Monoclinic Cd2Zn4STe5 from first principles

The starting structure is that of ZnTe (F-43m), with 1/3 of the Zn replaced by Cd and 1/6 of the Te replaced by S in one ordered arrangement.

Structure relaxed by HSE06 in the program VASP. Relaxed separately: r2SCAN (VASP) and the machine-learned potential PET-OMat-S.

Computing times, on virtual CPUs of a shared Intel Xeon server
Method | k-points | One run
HSE06 (VASP) | 3×2×3 | not given
r2SCAN (VASP) | 6×4×6 | not given
GLLB-SC (GPAW) | 6×4×6 | 3.3 min on 8 CPUs
MS0 (VASP) | 6×4×6 | not given
revPBE0 (VASP) | 3×2×3 | not given
G0W0@r2SCAN (VASP) | 2×2×2 | not given
evGW0@r2SCAN (VASP) | 2×2×2 | not given
PET-OMat-S | n/a | under 1 s on 1 CPU
One run is the wall time to compute the 12-atom cell from scratch, at fixed geometry with those k-points, plus any analysis of its bands, orbitals and charges, which differs between methods. Semilocal runs correct the energies, forces and stresses of HSE06 (VASP) for a coarse k-mesh, and a single run's time leaves them out.

Spin-orbit coupling is left out of the properties listed below, though the crystal holds Te. The formation energy's elemental references include the S8 molecule. The HSE06 k-mesh is coarse, which can put its gap about 0.1 eV off.

Monoclinic, Cm (No. 8), with a = 22.645 Å, b = 4.363 Å, c = 7.556 Å, β = 109.4°
S 2a (0.6316, 0, 0.634)
Zn 2a (0.7426, 0, 0.740), 2a (0.4151, 0, 0.749), 2a (0.2537, 0, 0.256), 2a (0.9124, 0, 0.243)
Cd 2a (0.0889, 0, 0.736), 2a (0.5865, 0, 0.276)
Te 2a (0.2894, 0, 0.628), 2a (0.9554, 0, 0.618), 2a (0.1309, 0, 0.130), 2a (0.7891, 0, 0.118), 2a (0.4545, 0, 0.123)

Property | HSE06 | r2SCAN | PET-OMat-S
Band gap (eV) | 1.70 | 1.26 | n/a
Formation energy (eV/atom) | −0.622 | −0.597 | −0.496
Volume per atom (Å³) | 29.33 | 29.03 | 30.01
Bulk modulus (GPa) | n/a | n/a | 42

In HSE06 the gap is direct; the valence edge is mainly Te p; the conduction edge is mainly Te s, Cd s and Zn s. The self-consistent evGW0@r2SCAN in the program VASP gives a band gap of 1.90 eV. revPBE0 typically makes a semiconductor's gap 0.6 eV too wide. The hybrid revPBE0 in the program VASP disagrees on the band gap, giving 2.38 eV. Local-orbital PBEsol in the program GPAW disagrees on the band gap, giving 0.71 eV.

At 0 K, PET-OMat-S finds no imaginary vibration in a supercell of 24 atoms.